Relaxed structures: Sn5SeTe4

In Sn5SeTe4, every Sn atom was replaced by Zn or Cd. Each began in the structure of Sn5SeTe4, and the atoms and the lattice relaxed within its symmetry.

Cd5SeTe4 (C2/m), unstable to distortion according to a learned potential, relaxed in PBE (GPAW):
{"group": "C2/m", "cell": {"a": 14.267, "b": 4.231, "c": 10.525, "beta": 119.65}, "sites": [["Cd", "2a", 0, 0, 0], ["Cd", "4i", 0.0911, 0.5, 0.4078], ["Cd", "4i", 0.193, 0, 0.7846], ["Se", "2c", 0, 0, 0.5], ["Te", "4i", 0.0962, 0.5, 0.8915], ["Te", "4i", 0.2043, 0, 0.3045]]}

Cd5SeTe4 (C2/m), held on the lattice of Sn5SeTe4, relaxed in PBE (GPAW):
{"group": "C2/m", "cell": {"a": 14.822, "b": 4.475, "c": 10.947, "beta": 119.46}, "sites": [["Cd", "2a", 0, 0, 0], ["Cd", "4i", 0.0891, 0.5, 0.4178], ["Cd", "4i", 0.181, 0, 0.7631], ["Se", "2c", 0, 0, 0.5], ["Te", "4i", 0.0736, 0.5, 0.8724], ["Te", "4i", 0.2234, 0, 0.3064]]}
